Crystal record: SrNa2SiS3Se (Cm)

SrNa2SiS3Se was modelled from SrAg2SiS3Se (P1) by replacing Ag by Na.

Our DFT code relaxed the cell in PBEsol, with our DFT code's soft PAW datasets, plane waves to 420 eV, Gaussian smearing of 0.02 eV. A copy was also relaxed with the hybrid HSE06 (our DFT code) and the hybrid r2SCAN0+SOC (our DFT code).

Computing times, on virtual CPUs of a shared AMD EPYC server
Method | k-points | One run
PBEsol (our DFT code) | 5×5×5 | 55 s on 1 CPU
r2SCAN (our DFT code) | 5×5×5 | 42 s on 1 CPU
TASK (GPAW) | 5×5×5 | not given
HSE06 (our DFT code) | 3×3×3 | 70 s on 1 CPU
r2SCAN0+SOC (our DFT code) | 3×3×3 | 1.9 min on 8 CPUs
One run is the wall time to compute the 8-atom cell from scratch, at fixed geometry with those k-points, plus any analysis of its bands, orbitals and charges, which differs between methods. Semilocal runs correct the energies, forces and stresses of HSE06 (our DFT code) and r2SCAN0+SOC (our DFT code) for a coarse k-mesh, and a single run's time leaves them out.

An atom moved by 1.1 Å as the cell relaxed, so its bonds may not be those that it was built with. The r2SCAN0+SOC k-mesh misses a band edge, which was reached by a step of 0.18 eV along the PBEsol bands. The formation energy's elemental references include the S8 molecule. r2SCAN0 is a global hybrid on r2SCAN. r2SCAN0 typically makes a semiconductor's gap 0.7 eV too wide. The HSE06 k-mesh is coarse, which can put its gap about 0.05 eV off.

The crystal is monoclinic (Cm). Its primitive cell in POSCAR format:
SrNa2SiS3Se
1.0
5.9128 0.101 0.0072
-2.2481 5.8934 0.306
-1.3662 -2.9324 4.9505
Si S Se Sr Na
1 3 1 1 2
Direct
0.6654 0.4941 0.1492
0.3125 0.501 0.1683
0.6624 0.1535 0.1462
0.6845 0.501 0.7964
0.0135 0.8682 0.4973
0.1588 0.4807 0.6426
0.0594 0.9988 0.0441
0.5603 0.9988 0.5432

Property | PBEsol | HSE06 | r2SCAN0+SOC
Band gap (eV) | 2.74 | 3.81 | 4.95
Formation energy (eV/atom) | −1.284 | −1.381 | n/a
Volume per atom (Å³) | 22.38 | 23.39 | 22.97
Mean static permittivity | 11.5 | n/a | n/a
Bulk modulus (GPa) | 28 | 25 | n/a

In PBEsol the gap is nearly direct; the valence edge is mainly S p and Se p.

At 0 K, PBEsol finds no imaginary vibration at the zone centre.